Relaxed structures: Ba2SnO4

In Ba2SnO4, one Sn atom in 5 was replaced by Co, Cu or Mo. All runs used one cell of 35 atoms, in which the atoms and the lattice relaxed.

Ba2SnO4 (I4/mmm), relaxed in PBEsol0:
{"group": "I4/mmm", "cell": {"a": 4.111, "c": 13.146}, "sites": [["Ba", "4e", 0, 0, 0.3539], ["O", "4c", 0, 0.5, 0], ["O", "4e", 0, 0, 0.1556], ["Sn", "2a", 0, 0, 0]]}

Co substituting for Sn in Ba2SnO4 (I4/mmm), 1 in 5, spin-polarized, relaxed in r2SCAN:
{"group": "I4/m", "cell": {"a": 9.237, "c": 13.276}, "sites": [["Ba", "4e", 0, 0, 0.3541], ["Ba", "16i", 0.0976, 0.7046, 0.1448], ["Co", "2a", 0, 0, 0], ["O", "4c", 0, 0.5, 0], ["O", "4e", 0, 0, 0.1478], ["O", "8h", 0.0978, 0.1948, 0], ["O", "8h", 0.099, 0.2003, 0.5], ["O", "16i", 0.1024, 0.7007, 0.3445], ["Sn", "8h", 0.1018, 0.6995, 0.5]]}

Co substituting for Sn in Ba2SnO4 (I4/mmm), 1 in 5, spin-polarized, relaxed in PBEsol (doubtful):
{"group": "I4/m", "cell": {"a": 9.172, "c": 13.101}, "sites": [["Ba", "4e", 0, 0, 0.353], ["Ba", "16i", 0.0964, 0.7069, 0.1441], ["Co", "2a", 0, 0, 0], ["O", "4c", 0, 0.5, 0], ["O", "4e", 0, 0, 0.1465], ["O", "8h", 0.0952, 0.1885, 0], ["O", "8h", 0.0979, 0.2003, 0.5], ["O", "16i", 0.1063, 0.7006, 0.3433], ["Sn", "8h", 0.1039, 0.6992, 0.5]]}

Cu substituting for Sn in Ba2SnO4 (I4/mmm), 1 in 5, spin-polarized, relaxed in r2SCAN:
{"group": "I4/m", "cell": {"a": 9.251, "c": 13.209}, "sites": [["Ba", "4e", 0, 0, 0.3527], ["Ba", "16i", 0.097, 0.7055, 0.144], ["Cu", "2a", 0, 0, 0], ["O", "4c", 0, 0.5, 0], ["O", "4e", 0, 0, 0.1464], ["O", "8h", 0.0981, 0.1991, 0.5], ["O", "8h", 0.0988, 0.1954, 0], ["O", "16i", 0.1027, 0.7017, 0.3444], ["Sn", "8h", 0.1014, 0.7001, 0.5]]}

Cu substituting for Sn in Ba2SnO4 (I4/mmm), 1 in 5, spin-polarized, relaxed in PBEsol:
{"group": "I4/m", "cell": {"a": 9.227, "c": 13.055}, "sites": [["Ba", "4e", 0, 0, 0.3524], ["Ba", "16i", 0.0969, 0.7061, 0.1438], ["Cu", "2a", 0, 0, 0], ["O", "4c", 0, 0.5, 0], ["O", "4e", 0, 0, 0.1486], ["O", "8h", 0.0977, 0.199, 0.5], ["O", "8h", 0.0985, 0.1946, 0], ["O", "16i", 0.1038, 0.7018, 0.3425], ["Sn", "8h", 0.1019, 0.7, 0.5]]}

Cu substituting for Sn in Ba2SnO4 (I4/mmm), 1 in 5, spin-polarized, relaxed in HSE06:
{"group": "I4/m", "cell": {"a": 9.232, "c": 13.175}, "sites": [["Ba", "4e", 0, 0, 0.3539], ["Ba", "16i", 0.0971, 0.7056, 0.1437], ["Cu", "2a", 0, 0, 0], ["O", "4c", 0, 0.5, 0], ["O", "4e", 0, 0, 0.1462], ["O", "8h", 0.0982, 0.1945, 0], ["O", "8h", 0.0982, 0.1993, 0.5], ["O", "16i", 0.1032, 0.7018, 0.3447], ["Sn", "8h", 0.1016, 0.6999, 0.5]]}

Cu substituting for Sn in Ba2SnO4 (I4/mmm), 1 in 5, spin-polarized, relaxed in PBEsol0:
{"group": "I4/m", "cell": {"a": 9.133, "c": 13.051}, "sites": [["Ba", "4e", 0, 0, 0.353], ["Ba", "16i", 0.0972, 0.7052, 0.144], ["Cu", "2a", 0, 0, 0], ["O", "4c", 0, 0.5, 0], ["O", "4e", 0, 0, 0.1456], ["O", "8h", 0.0978, 0.1937, 0], ["O", "8h", 0.098, 0.1993, 0.5], ["O", "16i", 0.1033, 0.7017, 0.3441], ["Sn", "8h", 0.1022, 0.6998, 0.5]]}

Mo substituting for Sn in Ba2SnO4 (I4/mmm), 1 in 5, spin-polarized, relaxed in r2SCAN:
{"group": "I4/m", "cell": {"a": 9.282, "c": 13.294}, "sites": [["Ba", "4e", 0, 0, 0.3541], ["Ba", "16i", 0.0992, 0.7014, 0.1455], ["Mo", "2a", 0, 0, 0], ["O", "4c", 0, 0.5, 0], ["O", "4e", 0, 0, 0.1518], ["O", "8h", 0.0995, 0.1988, 0], ["O", "8h", 0.0996, 0.2, 0.5], ["O", "16i", 0.1009, 0.7002, 0.3447], ["Sn", "8h", 0.1006, 0.6999, 0.5]]}

Mo substituting for Sn in Ba2SnO4 (I4/mmm), 1 in 5, spin-polarized, relaxed in PBEsol:
{"group": "I4/m", "cell": {"a": 9.254, "c": 13.137}, "sites": [["Ba", "4e", 0, 0, 0.3543], ["Ba", "16i", 0.099, 0.7019, 0.1453], ["Mo", "2a", 0, 0, 0], ["O", "4c", 0, 0.5, 0], ["O", "4e", 0, 0, 0.1527], ["O", "8h", 0.0989, 0.1975, 0], ["O", "8h", 0.0994, 0.2002, 0.5], ["O", "16i", 0.1018, 0.7001, 0.3428], ["Sn", "8h", 0.1012, 0.6997, 0.5]]}
